Relaxed structures from a DFT study of interstitial As in La2O3 (P-3m1)

They can include metastable forms and reference structures, such as a clean host or a free molecule. Learned potentials proposed many of the starting structures, and made any amorphous part.

A periodic cell (AsLa24O36, charge -3), relaxed in r2SCAN:
61
Lattice="7.8705 0 -6.1266 -3.9353 6.8161 -6.1266 3.9353 6.8161 6.1266" pbc="T T T"
O 2.041 5.604 -8.368
O 5.92 5.596 -8.372
O 4.079 8.933 -8.416
La 2.043 7.846 -7.78
La 4.016 4.513 -7.728
La 5.987 7.848 -7.442
O -0.015 6.457 -6.379
O 4.189 6.503 -6.268
O 5.74 3.398 -6.051
O 5.46 10.434 -6.071
O 7.611 6.589 -5.895
O 2.083 8.085 -5.496
La -0.045 9.178 -5.172
O -2.119 7.828 -4.969
La 1.966 5.767 -4.934
La 7.798 2.252 -4.761
La 3.867 9.208 -4.659
La 5.865 12.456 -4.694
La 3.898 2.323 -4.627
La -1.726 5.603 -4.607
La 5.833 5.64 -4.638
La 7.822 9.061 -4.592
O 5.819 1.132 -4.056
O 5.802 8.031 -4.064
O 7.913 11.352 -4.105
O 7.767 4.412 -3.957
O 3.864 11.434 -3.908
O 0.336 4.468 -3.832
O 3.738 4.581 -3.838
As 0.423 7.446 -3.086
O 9.693 5.653 -2.295
O 5.886 5.772 -2.285
O 3.799 8.999 -2.276
O 7.873 9.055 -2.192
O 1.826 12.441 -2.149
O -0.042 2.25 -2.046
O 3.967 2.271 -1.867
La 7.784 4.499 -1.554
La 9.791 7.879 -1.555
La 3.917 11.331 -1.557
La -0.147 11.408 -1.553
La 4.013 4.628 -1.497
La 0.134 4.687 -1.511
La 5.875 7.988 -1.547
La 1.908 1.034 -1.386
O 2.168 5.809 -1.076
La 2.089 8.109 -0.979
O -0.041 9.284 -0.761
O 11.418 6.648 -0.242
O 5.909 3.902 -0.08
O 1.79 3.442 0.042
O 7.811 6.866 -0.034
O 5.961 10.156 -0.037
O 4.346 7.083 0.1
O 2.489 10.343 0.164
La 1.819 5.552 1.434
La 5.86 5.748 1.524
La 4.069 9.097 1.638
O 1.988 7.913 2
O 3.845 4.425 2.118
O 6.027 7.985 2.357

A periodic cell (AsLa24O36, charge -1), relaxed in r2SCAN:
61
Lattice="7.8705 0 -6.1266 -3.9353 6.8161 -6.1266 3.9353 6.8161 6.1266" pbc="T T T"
O 3.962 9.233 -8.194
O 5.994 5.624 -8.126
O 1.97 5.687 -7.989
La 5.932 7.978 -7.582
La 3.978 4.494 -7.51
La 2.027 8.032 -7.514
O 5.883 3.313 -6.122
O 2.038 3.353 -6.075
O -0.049 6.859 -6.086
O 4.007 6.907 -6.074
O 5.92 9.993 -6.063
O 1.998 10.237 -6.124
As -3.833 6.857 -5.994
La -0.031 9.046 -4.661
La 4.011 2.275 -4.642
La 2.032 5.694 -4.632
La 5.907 5.769 -4.641
La 3.966 9.104 -4.606
La 7.854 9.132 -4.643
La 7.848 2.431 -4.422
La -1.835 5.587 -4.383
La 5.885 12.463 -4.272
O 7.834 4.67 -4.087
O 3.97 4.572 -3.984
O 1.972 7.941 -3.974
O 0.157 4.524 -3.909
O -1.98 7.945 -3.889
O 5.911 7.971 -3.896
O 3.919 11.339 -3.883
O 5.911 1.148 -3.773
O 7.911 11.346 -3.759
O 9.795 5.665 -2.614
O 0.04 2.279 -2.302
O 1.968 12.502 -2.3
O 4.028 2.349 -2.167
O 5.959 5.668 -2.195
O 0.023 9.09 -2.229
O 7.869 9.092 -2.171
O 2.016 5.7 -2.114
O 3.916 9.117 -2.13
La 9.831 7.973 -1.672
La -0.028 11.354 -1.693
La 2.092 1.188 -1.642
La 0.097 4.446 -1.459
La 4.017 4.576 -1.514
La 7.994 4.714 -1.482
La 1.964 7.987 -1.525
La 5.914 7.961 -1.482
La 3.837 11.378 -1.433
O 10.355 6 -0.344
O 1.962 3.375 -0.071
O 4.016 6.85 -0.021
O 7.654 6.838 -0.039
O 0.001 6.972 -0.004
O 2.036 10.302 -0.002
La 1.984 5.744 1.305
La 5.924 5.675 1.444
La 4.012 9.083 1.445
O 3.94 4.511 2.013
O 1.994 8.028 2.037
O 5.987 7.975 2.136

A periodic cell (AsLa24O36, charge +1), relaxed in r2SCAN:
61
Lattice="7.8705 0 -6.1266 -3.9353 6.8161 -6.1266 3.9353 6.8161 6.1266" pbc="T T T"
O 1.952 5.679 -8.381
O 5.72 5.506 -8.291
O 3.913 9.086 -8.304
La 1.944 7.916 -7.711
La 3.824 4.487 -7.649
La 5.647 7.89 -7.352
O 0.04 6.858 -6.355
O 3.837 6.809 -6.204
O 5.894 10.153 -6.235
O 2.01 3.424 -6.103
O -3.866 6.803 -6.067
O 5.989 3.36 -6.041
O 7.845 6.758 -5.965
La 0.121 9.288 -4.989
La -2.151 5.5 -4.7
La 5.879 12.528 -4.674
La 3.964 2.317 -4.634
La 7.902 2.264 -4.613
La 5.955 5.625 -4.593
La 1.95 5.759 -4.622
La 7.881 8.993 -4.627
La 3.965 9.166 -4.56
O 5.912 1.137 -3.994
O -0.067 4.55 -4.045
O 3.916 4.595 -3.982
O 5.88 7.923 -3.992
O 7.76 11.268 -4.019
O 3.926 11.422 -3.955
O 7.911 4.509 -3.92
O 2.183 8.004 -3.898
O -1.933 7.841 -3.767
As -0.282 7.314 -3.119
O 0.009 9.007 -2.432
O 0.027 2.315 -2.179
O 3.945 2.345 -2.164
O 5.937 5.669 -2.186
O 9.875 5.692 -2.164
O 7.917 9.03 -2.185
O 1.914 12.489 -2.185
O 1.972 5.696 -2.134
O 4.021 9.17 -2.113
La 3.937 4.618 -1.588
La -0.02 11.286 -1.62
La 1.987 1.134 -1.544
La 7.9 4.533 -1.512
La -0.08 4.6 -1.547
La 5.951 7.938 -1.517
La 9.886 7.966 -1.532
La 3.932 11.451 -1.511
La 2.17 7.985 -1.443
O 3.973 6.887 -0.102
O 1.843 10.199 -0.069
O 5.941 3.466 0.023
O 7.873 6.815 -0.008
O 1.995 3.352 0.069
La 1.937 5.68 1.493
La 5.933 5.728 1.483
La 4.004 9.116 1.518
O 3.946 4.585 2.089
O 2.036 7.953 2.135
O 5.94 7.975 2.161

A periodic cell (AsLa24O36, charge +3), relaxed in r2SCAN:
61
Lattice="7.8705 0 -6.1266 -3.9353 6.8161 -6.1266 3.9353 6.8161 6.1266" pbc="T T T"
O 4.369 4.933 -10.045
As 4.565 6.502 -9.181
O 2.074 5.525 -8.357
O 4.084 9.172 -8.196
O 5.688 5.86 -7.959
La 2.029 7.907 -7.642
La 6.034 8.228 -7.152
La 3.799 4.382 -7.138
O 5.96 3.398 -6.136
O 0.177 6.851 -6.13
O 1.872 10.16 -6.082
O 6.158 10.407 -6.071
O 3.714 6.879 -5.976
La -1.684 5.533 -5.425
La 7.826 2.362 -4.654
La 5.872 12.53 -4.721
La 5.882 5.714 -4.598
La 3.794 9.038 -4.614
La -0.043 9.074 -4.635
La 3.926 2.174 -4.539
La 1.915 5.747 -4.527
La 7.962 9.239 -4.479
O 3.906 4.504 -4.081
O 5.938 8.027 -4.108
O 3.937 11.351 -4.053
O 5.905 1.147 -3.958
O -0.131 4.608 -4.004
O 7.821 4.581 -3.982
O -2.077 7.452 -3.965
O 1.87 7.974 -3.848
O 3.931 2.253 -2.171
O -0.019 2.352 -2.236
O 5.847 5.69 -2.203
O 9.783 5.699 -2.247
O 3.917 9.029 -2.237
O -0.13 9.102 -2.219
O 1.927 5.613 -2.1
O 7.83 9.192 -2.124
O 2.03 12.471 -2.007
La 4.072 11.273 -1.715
La 1.897 1.215 -1.575
La -0.105 4.577 -1.582
La -0.075 11.408 -1.631
La 3.926 4.511 -1.524
La 7.843 4.606 -1.548
La 5.855 7.943 -1.534
La 1.902 7.952 -1.468
La 9.858 7.96 -1.517
O 11.695 6.872 -0.15
O 5.806 10.155 -0.052
O 3.955 6.835 -0.005
O 7.902 6.796 0.021
O 0.023 6.91 -0.02
O 1.944 10.087 0.009
O 1.896 3.237 0.099
La 1.929 5.715 1.463
La 5.872 5.668 1.469
La 3.923 9.071 1.476
O 3.914 4.554 2.113
O 5.872 7.909 2.182
O 1.938 7.971 2.184

A periodic cell (AsLa24O36, charge +5), relaxed in r2SCAN:
61
Lattice="7.8705 0 -6.1266 -3.9353 6.8161 -6.1266 3.9353 6.8161 6.1266" pbc="T T T"
As 3.948 6.813 -9.184
O 2.546 6.02 -8.206
O 5.318 6.009 -8.193
O 3.957 8.418 -8.206
La 3.918 4.402 -7.059
La 1.856 8.043 -7.084
La 6.039 8.015 -7.059
O 1.859 3.517 -6.178
O 7.829 6.668 -6.18
O 2.121 10.264 -6.182
O 5.912 3.409 -6.132
O 0.015 6.821 -6.123
O 5.917 10.237 -6.13
O 3.928 6.822 -5.617
La 7.888 2.414 -5.177
La -1.853 5.599 -5.209
La 5.778 12.446 -5.176
La 4.115 2.114 -4.457
La 1.994 5.683 -4.459
La 5.89 5.714 -4.462
La -0.23 9.008 -4.455
La 3.91 9.06 -4.461
La 7.92 9.333 -4.445
O 6.49 0.813 -4.036
O 3.943 4.4 -3.957
O 7.859 4.367 -3.976
O -0.159 4.649 -3.984
O -2.535 7.601 -4.045
O 6.023 8.036 -3.952
O 4.096 11.44 -3.979
O 7.873 12.03 -4.041
O 1.837 8.022 -3.938
O 4.081 2.177 -2.161
O -0.013 2.42 -2.191
O 9.722 5.601 -2.192
O -0.162 9.01 -2.153
O 2.102 12.436 -2.17
O 1.927 5.653 -2.107
O 5.941 5.662 -2.109
O 3.932 9.135 -2.107
O 7.88 9.27 -2.147
La 1.931 1.149 -1.673
La 7.827 4.313 -1.677
La -0.19 4.711 -1.682
La 9.85 7.919 -1.67
La 0.019 11.389 -1.673
La 4.172 11.438 -1.679
La 3.917 4.509 -1.468
La 1.94 7.978 -1.463
La 5.941 7.964 -1.464
O 2.071 3.293 0.045
O 3.939 6.817 -0.006
O 7.912 6.952 0.045
O 1.818 10.183 0.051
La 1.929 5.673 1.455
La 5.928 5.653 1.462
La 3.944 9.128 1.456
O 3.943 4.497 2.1
O 1.923 7.97 2.101
O 5.939 7.98 2.099
O 3.93 6.822 5.622

A periodic cell (AsLa24O36, charge -2, atomic moments summing to 0.7 μB), relaxed in r2SCAN:
61
Lattice="7.8705 0 -6.1266 -3.9353 6.8161 -6.1266 3.9353 6.8161 6.1266" pbc="T T T"
O 5.987 5.618 -8.155
O 3.992 9.232 -8.189
O 1.982 5.702 -7.961
La 5.96 7.951 -7.569
La 3.991 4.493 -7.512
La 2.043 8.052 -7.507
O 2.043 3.364 -6.064
O 5.848 3.359 -6.09
As -3.836 6.862 -6.073
O -0.019 6.863 -6.052
O 4.018 6.89 -6.055
O 2.012 10.22 -6.114
O 5.952 9.86 -6.034
La 3.997 2.265 -4.631
La 2.034 5.698 -4.642
La 5.923 5.731 -4.62
La -0.009 9.05 -4.649
La 3.991 9.104 -4.614
La 7.857 9.135 -4.634
La 7.887 2.393 -4.443
La -1.849 5.635 -4.431
La 5.935 12.499 -4.292
O 7.854 4.637 -4.082
O 1.993 7.939 -3.963
O 0.147 4.55 -3.911
O 3.965 4.577 -3.947
O 5.92 7.941 -3.881
O 3.943 11.36 -3.922
O -1.939 7.965 -3.823
O 7.928 11.349 -3.759
O 5.931 1.175 -3.748
O 9.839 5.684 -2.717
O -0.012 2.298 -2.285
O 1.974 12.496 -2.293
O 5.981 5.659 -2.17
O 0.058 9.103 -2.212
O 7.87 9.096 -2.181
O 4.028 2.344 -2.146
O 2.019 5.705 -2.105
O 3.923 9.143 -2.15
La 9.807 7.899 -1.674
La -0.081 11.383 -1.703
La 2.068 1.209 -1.618
La 0.07 4.466 -1.476
La 4.031 4.571 -1.505
La 8.043 4.709 -1.482
La 1.986 8.005 -1.524
La 5.907 7.971 -1.471
La 3.851 11.392 -1.453
O 9.98 5.773 -0.381
O 1.967 3.385 -0.074
O 0.005 6.927 -0.023
O 4.011 6.864 -0.045
O 7.56 6.975 0.012
O 2.086 10.313 0.008
La 1.988 5.736 1.242
La 5.939 5.696 1.45
La 3.992 9.109 1.458
O 3.961 4.516 1.979
O 1.991 8.027 2.005
O 5.945 7.994 2.17

A periodic cell (AsLa24O36, atomic moments summing to 0.7 μB), relaxed in r2SCAN:
61
Lattice="7.8705 0 -6.1266 -3.9353 6.8161 -6.1266 3.9353 6.8161 6.1266" pbc="T T T"
O 3.964 9.229 -8.205
O 6.001 5.609 -8.129
O 1.928 5.674 -8.05
La 2.048 8.01 -7.554
La 5.912 7.956 -7.592
La 3.949 4.528 -7.539
O 5.921 3.323 -6.123
O 2.049 3.364 -6.087
O -0.037 6.838 -6.093
O 3.981 6.888 -6.11
O 7.872 6.963 -6.121
O 5.901 10.082 -6.073
As -3.725 6.912 -5.975
La 4.042 2.27 -4.677
La -0.043 9.025 -4.663
La 7.842 9.149 -4.651
La 2.034 5.672 -4.621
La 5.913 5.783 -4.64
La 3.929 9.101 -4.598
La 7.85 2.483 -4.425
La -1.798 5.543 -4.375
La 5.802 12.41 -4.303
O 3.988 4.566 -3.998
O 7.844 4.696 -4.039
O 1.965 7.931 -3.974
O 5.972 1.1 -3.853
O 0.17 4.487 -3.895
O -2.025 7.907 -3.915
O 5.893 7.995 -3.914
O 3.851 11.328 -3.853
O 7.885 11.403 -3.807
O 9.812 5.677 -2.531
O 0.062 2.239 -2.287
O 1.905 12.534 -2.255
O 4.065 2.33 -2.212
O 5.941 5.698 -2.193
O -0.008 9.057 -2.233
O 7.863 9.121 -2.183
O 2.023 5.686 -2.113
O 3.902 9.109 -2.109
La 2.143 1.219 -1.661
La 9.82 8.014 -1.666
La -0.038 11.302 -1.675
La 4.027 4.57 -1.523
La 7.96 4.712 -1.476
La 1.952 7.958 -1.524
La 5.91 7.98 -1.492
La 0.112 4.435 -1.444
La 3.802 11.374 -1.411
O 10.51 6.12 -0.314
O 1.98 3.376 -0.064
O 5.918 3.42 -0.003
O 4.008 6.836 0.015
O 7.71 6.816 -0.033
O 1.986 10.298 -0.001
La 1.995 5.76 1.363
La 5.881 5.674 1.463
La 4.031 9.058 1.453
O 3.924 4.484 2.047
O 1.985 8.047 2.057
O 6.017 7.973 2.125

A periodic cell (AsLa24O36, charge +4, atomic moments summing to 0.9 μB), relaxed in r2SCAN:
61
Lattice="7.8705 0 -6.1266 -3.9353 6.8161 -6.1266 3.9353 6.8161 6.1266" pbc="T T T"
As 4.493 6.457 -9.158
O 2.257 5.596 -8.37
O 4.085 9.048 -8.249
O 5.579 5.86 -7.927
La 2.009 7.949 -7.596
La 6.051 8.216 -7.127
La 3.827 4.335 -7.007
O 5.976 3.395 -6.134
O 0.177 6.867 -6.128
O 1.904 10.139 -6.104
O 6.139 10.395 -6.093
O 3.716 6.906 -5.912
La -1.691 5.546 -5.448
La 5.859 12.537 -4.826
La 7.819 2.369 -4.717
La 5.89 5.728 -4.569
La 3.802 9.039 -4.588
La -0.04 9.083 -4.63
La 3.945 2.148 -4.508
La 1.914 5.762 -4.511
La 7.95 9.254 -4.452
O 3.909 4.486 -4.1
O 5.949 8.034 -4.074
O 5.947 1.112 -3.963
O -0.163 4.638 -3.991
O 7.823 4.561 -3.968
O 3.985 11.379 -4.042
O 8.244 11.798 -3.964
O -2.215 7.43 -3.935
O 1.87 7.986 -3.827
O 3.937 2.252 -2.174
O -0.022 2.365 -2.249
O 5.86 5.677 -2.187
O 9.777 5.678 -2.248
O -0.144 9.092 -2.231
O 3.918 9.075 -2.21
O 1.926 5.615 -2.094
O 7.834 9.207 -2.097
O 2.073 12.456 -2.02
La 4.141 11.315 -1.736
La 1.888 1.215 -1.59
La -0.115 4.59 -1.596
La 7.846 4.562 -1.571
La -0.057 11.399 -1.649
La 3.92 4.518 -1.515
La 5.85 7.94 -1.518
La 9.859 7.95 -1.547
La 1.911 7.964 -1.456
O 3.953 6.841 -0.024
O 7.898 6.771 0.004
O -0.001 6.878 -0.032
O 1.914 10.111 0.025
O 5.768 10.186 -0.048
O 1.91 3.226 0.097
La 1.929 5.709 1.457
La 5.89 5.666 1.462
La 3.917 9.09 1.466
O 3.929 4.556 2.097
O 5.873 7.911 2.165
O 1.925 7.968 2.17
O 3.846 6.867 5.917

A periodic cell (AsLa24O36, charge -2, atomic moments summing to 0.7 μB), relaxed in r2SCAN:
61
Lattice="7.8705 0 -6.1266 -3.9353 6.8161 -6.1266 3.9353 6.8161 6.1266" pbc="T T T"
O 1.961 5.683 -8.845
O 3.896 9.134 -8.34
O 5.747 5.658 -8.191
La 1.99 7.874 -7.828
La 3.705 4.613 -7.607
La 5.877 8 -7.565
O 1.822 5.759 -6.512
O 5.878 3.455 -6.116
As -0.093 6.875 -6.078
O 7.773 6.852 -6.058
O 5.809 10.172 -6.148
O 4.225 7.038 -6.037
La 5.841 12.49 -4.886
La 3.901 2.294 -4.672
La 7.911 2.285 -4.648
La 5.859 5.721 -4.61
La 3.901 9.046 -4.632
La 7.811 9.079 -4.611
La -2.086 5.632 -4.445
La -0.018 9.214 -4.438
La 1.947 5.705 -4.298
O 5.918 1.18 -4.153
O 3.862 11.336 -4.123
O 7.793 11.298 -4.08
O 7.869 4.575 -3.972
O 3.931 4.552 -3.919
O 5.902 7.968 -3.878
O -0.049 4.55 -3.753
O -1.993 7.973 -3.819
O 1.947 8.002 -3.76
O 3.932 2.277 -2.293
O 1.956 12.474 -2.282
O 3.93 9.083 -2.18
O 7.842 9.166 -2.161
O -0.112 2.317 -2.148
O 5.864 5.635 -2.146
O 9.793 5.716 -2.097
O 0.013 9.195 -2.028
O 1.945 5.681 -1.834
La 4 11.356 -1.673
La 1.854 1.189 -1.618
La 7.826 4.536 -1.53
La 5.878 7.941 -1.474
La 9.763 8.021 -1.512
La 0.035 11.467 -1.474
La 3.951 4.446 -1.446
La -0.123 4.562 -1.389
La 1.986 8.025 -1.392
O 5.78 3.458 0.012
O 7.785 6.859 -0.046
O 5.908 9.874 0.013
O 2.028 10.205 0.036
O 1.937 3.367 0.07
O 3.935 6.898 0.062
La 1.927 5.728 1.496
La 5.862 5.719 1.466
La 3.908 9.151 1.492
O 3.862 4.666 2.217
O 1.924 7.964 2.173
O 5.839 7.971 2.171
O 3.96 6.832 6.058

A periodic cell (AsLa24O36, charge +5), relaxed in HSE06:
61
Lattice="7.8705 0 -6.1266 -3.9353 6.8161 -6.1266 3.9353 6.8161 6.1266" pbc="T T T"
As 3.947 6.815 -9.189
O 2.56 6.03 -8.194
O 5.302 6.016 -8.181
O 3.958 8.401 -8.193
La 3.919 4.406 -7.069
La 1.858 8.038 -7.09
La 6.036 8.013 -7.067
O 1.858 3.542 -6.191
O 7.809 6.651 -6.194
O 2.142 10.249 -6.194
O 5.909 3.41 -6.132
O 0.014 6.821 -6.123
O 5.915 10.236 -6.132
O 3.93 6.822 -5.608
La 7.886 2.413 -5.173
La -1.852 5.6 -5.198
La 5.778 12.445 -5.172
La 1.999 5.689 -4.458
La 5.883 5.711 -4.458
La 3.916 9.057 -4.457
La 4.108 2.116 -4.45
La -0.224 9.009 -4.445
La 7.92 9.33 -4.441
O 6.506 0.806 -4.057
O -2.55 7.593 -4.065
O 7.869 12.049 -4.062
O 3.939 4.402 -3.951
O 7.857 4.376 -3.972
O -0.146 4.643 -3.983
O 4.088 11.437 -3.976
O 1.844 8.022 -3.932
O 6.025 8.03 -3.949
O 4.074 2.178 -2.159
O -0.005 2.415 -2.197
O 9.72 5.611 -2.194
O -0.156 9.015 -2.151
O 2.094 12.433 -2.175
O 1.931 5.652 -2.113
O 5.941 5.668 -2.113
O 3.928 9.136 -2.111
O 7.881 9.263 -2.148
La 1.928 1.141 -1.675
La 7.824 4.325 -1.68
La -0.182 4.703 -1.691
La 9.859 7.926 -1.674
La 0.011 11.392 -1.674
La 4.163 11.436 -1.686
La 3.918 4.51 -1.469
La 1.943 7.983 -1.465
La 5.938 7.962 -1.467
O 3.936 6.814 -0.005
O 2.076 3.267 0.061
O 7.933 6.97 0.058
O 1.797 10.194 0.063
La 5.926 5.65 1.465
La 1.929 5.676 1.462
La 3.948 9.125 1.46
O 3.943 4.497 2.107
O 1.923 7.971 2.106
O 5.939 7.979 2.106
O 3.93 6.822 5.612

A periodic cell (AsLa24O36, charge +4, net moment 1 μB), relaxed in HSE06:
61
Lattice="7.8705 0 -6.1266 -3.9353 6.8161 -6.1266 3.9353 6.8161 6.1266" pbc="T T T"
As 4.311 6.229 -9.135
O 2.552 5.58 -8.399
O 3.989 9.167 -8.253
O 5.454 5.663 -7.948
La 2.041 7.982 -7.569
La 5.976 8.175 -7.351
La 3.875 4.224 -6.849
O 7.758 6.919 -6.194
O 6.008 3.299 -6.128
O 0.266 6.801 -6.139
O 6.119 10.302 -6.134
O 1.871 10.169 -6.043
O 3.767 6.995 -5.915
La -1.684 5.573 -5.404
La 5.85 12.542 -4.966
La 7.821 2.341 -4.654
La 0.032 9.151 -4.673
La 5.909 5.794 -4.578
La 3.849 9.066 -4.57
La 1.919 5.792 -4.49
La 7.902 9.232 -4.483
La 3.975 2.091 -4.436
O 3.92 4.475 -4.16
O 8.176 11.73 -4.13
O 7.839 4.609 -4.01
O -0.148 4.666 -3.975
O 5.93 8.034 -3.951
O 4.041 11.43 -4.029
O 5.935 1.039 -3.91
O -2.353 7.335 -3.803
O 1.91 7.997 -3.82
O -0.01 2.393 -2.276
O -0.139 9.108 -2.298
O 5.84 5.685 -2.202
O 9.797 5.685 -2.225
O 3.905 9.14 -2.193
O 3.951 2.27 -2.13
O 1.911 5.624 -2.066
O 7.837 9.2 -2.081
O 2.108 12.462 -1.982
La -0.027 11.386 -1.651
La 4.198 11.359 -1.738
La 1.866 1.227 -1.578
La -0.149 4.6 -1.606
La 7.837 4.597 -1.617
La 9.877 7.988 -1.585
La 3.918 4.556 -1.54
La 1.904 8.003 -1.465
La 5.829 7.96 -1.509
O 5.707 10.208 -0.064
O 7.901 6.792 0.042
O 3.954 6.855 -0.041
O 1.916 10.143 0.024
O 1.936 3.133 0.159
La 1.952 5.731 1.475
La 5.909 5.682 1.487
La 3.915 9.114 1.457
O 3.94 4.603 2.111
O 1.917 7.972 2.138
O 5.873 7.918 2.18
O 3.85 6.909 5.889

A periodic cell (AsLa24O36, charge +3), relaxed in HSE06:
61
Lattice="7.8705 0 -6.1266 -3.9353 6.8161 -6.1266 3.9353 6.8161 6.1266" pbc="T T T"
O 4.365 4.944 -10.045
As 4.574 6.495 -9.184
O 2.071 5.523 -8.365
O 4.082 9.173 -8.199
O 5.675 5.865 -7.955
La 2.035 7.903 -7.646
La 6.038 8.24 -7.16
La 3.787 4.373 -7.143
O 5.957 3.399 -6.139
O 0.17 6.849 -6.122
O 1.866 10.161 -6.077
O 6.177 10.402 -6.07
O 3.705 6.884 -5.977
La -1.679 5.533 -5.414
La 7.822 2.366 -4.654
La 5.868 12.536 -4.722
La 5.877 5.716 -4.598
La 3.79 9.033 -4.607
La -0.035 9.083 -4.631
La 3.93 2.171 -4.524
La 1.916 5.751 -4.526
La 7.967 9.229 -4.474
O 3.906 4.504 -4.086
O 5.936 8.024 -4.109
O 3.937 11.35 -4.053
O 5.908 1.148 -3.953
O -0.118 4.599 -4.01
O 7.816 4.582 -3.984
O -2.093 7.447 -3.963
O 1.872 7.975 -3.845
O 3.933 2.259 -2.166
O -0.016 2.352 -2.237
O 5.848 5.687 -2.209
O 9.776 5.698 -2.245
O 3.921 9.028 -2.24
O -0.129 9.108 -2.22
O 1.927 5.614 -2.106
O 7.83 9.187 -2.127
O 2.034 12.472 -1.999
La 4.075 11.27 -1.725
La 1.9 1.218 -1.574
La -0.108 4.579 -1.598
La 7.837 4.603 -1.558
La -0.078 11.413 -1.631
La 3.927 4.515 -1.534
La 5.856 7.938 -1.543
La 1.904 7.955 -1.472
La 9.859 7.961 -1.519
O 11.694 6.872 -0.15
O 5.813 10.15 -0.063
O 3.954 6.838 -0.007
O 7.904 6.79 0.026
O 0.025 6.923 -0.025
O 1.948 10.092 0.015
O 1.896 3.22 0.107
La 1.926 5.716 1.474
La 5.87 5.667 1.481
La 3.926 9.067 1.481
O 3.911 4.562 2.12
O 5.874 7.907 2.187
O 1.941 7.967 2.188

A periodic cell (AsLa24O36, charge +1), relaxed in HSE06:
61
Lattice="7.8705 0 -6.1266 -3.9353 6.8161 -6.1266 3.9353 6.8161 6.1266" pbc="T T T"
O 1.956 5.678 -8.384
O 5.716 5.503 -8.299
O 3.901 9.08 -8.307
La 3.824 4.482 -7.655
La 1.938 7.914 -7.724
La 5.638 7.887 -7.356
O 0.054 6.869 -6.368
O 3.848 6.814 -6.222
O 5.885 10.136 -6.245
O 2.015 3.421 -6.107
O -3.858 6.801 -6.061
O 5.989 3.363 -6.034
O 7.838 6.75 -5.952
La 0.129 9.301 -4.982
La -2.154 5.494 -4.692
La 5.884 12.525 -4.67
La 3.957 2.322 -4.631
La 7.897 2.265 -4.61
La 5.958 5.622 -4.585
La 1.943 5.775 -4.623
La 7.88 8.984 -4.627
La 3.968 9.169 -4.547
O 5.906 1.136 -3.993
O -0.067 4.551 -4.042
O 3.915 4.602 -3.984
O 5.881 7.921 -3.989
O 7.762 11.26 -4.021
O 3.928 11.425 -3.956
O 7.908 4.507 -3.912
O 2.186 8.011 -3.901
O -1.928 7.834 -3.761
As -0.285 7.311 -3.12
O 0.009 8.994 -2.437
O 0.03 2.319 -2.175
O 3.944 2.347 -2.166
O 5.936 5.669 -2.188
O 9.875 5.685 -2.161
O 7.911 9.027 -2.189
O 1.92 12.492 -2.188
O 1.974 5.703 -2.148
O 4.025 9.171 -2.112
La -0.083 4.618 -1.555
La 3.932 4.62 -1.603
La -0.015 11.282 -1.627
La 1.991 1.137 -1.538
La 7.897 4.527 -1.511
La 5.952 7.935 -1.519
La 2.177 7.986 -1.454
La 9.887 7.967 -1.534
La 3.937 11.455 -1.52
O 3.967 6.893 -0.113
O 1.837 10.197 -0.069
O 5.928 3.463 0.033
O 7.869 6.811 -0.006
O 2.012 3.346 0.085
La 1.935 5.68 1.507
La 5.936 5.735 1.49
La 4.005 9.118 1.53
O 3.952 4.597 2.094
O 2.033 7.95 2.142
O 5.938 7.976 2.172

A periodic cell (AsLa24O36, net moment 1 μB), relaxed in HSE06:
61
Lattice="7.8705 0 -6.1266 -3.9353 6.8161 -6.1266 3.9353 6.8161 6.1266" pbc="T T T"
O 3.962 9.223 -8.213
O 6 5.613 -8.139
O 1.933 5.67 -8.078
La 3.948 4.524 -7.554
La 2.048 8.002 -7.567
La 5.912 7.958 -7.589
O 5.917 3.318 -6.123
O 2.048 3.365 -6.089
O -0.038 6.845 -6.092
O 3.978 6.886 -6.114
O 7.874 6.963 -6.119
O 5.901 10.078 -6.071
As -3.717 6.918 -5.979
La 4.041 2.269 -4.673
La 2.035 5.672 -4.61
La 5.909 5.784 -4.628
La -0.044 9.029 -4.649
La 3.929 9.101 -4.591
La 7.846 9.143 -4.642
La 7.851 2.484 -4.425
La -1.799 5.546 -4.373
La 5.809 12.411 -4.326
O 3.985 4.566 -3.996
O 7.839 4.691 -4.039
O 1.966 7.929 -3.969
O 5.975 1.098 -3.86
O 0.165 4.487 -3.9
O -2.023 7.907 -3.906
O 5.892 7.994 -3.912
O 3.861 11.333 -3.862
O 7.886 11.401 -3.817
O 9.803 5.673 -2.512
O 0.066 2.236 -2.285
O 1.903 12.541 -2.254
O 4.065 2.332 -2.215
O 5.931 5.705 -2.19
O -0.007 9.064 -2.224
O 7.868 9.112 -2.182
O 2.023 5.689 -2.113
O 3.902 9.108 -2.111
La 2.151 1.225 -1.666
La 9.823 8.007 -1.663
La -0.039 11.307 -1.669
La 0.111 4.434 -1.457
La 4.024 4.571 -1.53
La 7.944 4.706 -1.486
La 1.952 7.961 -1.53
La 5.908 7.983 -1.493
La 3.806 11.38 -1.427
O 10.53 6.129 -0.312
O 1.975 3.377 -0.065
O 5.912 3.414 -0.001
O 4.007 6.834 0.024
O 7.701 6.807 -0.037
O 1.997 10.306 -0.001
La 1.992 5.758 1.382
La 5.881 5.674 1.469
La 4.031 9.054 1.463
O 3.926 4.488 2.061
O 1.987 8.044 2.068
O 6.018 7.976 2.13
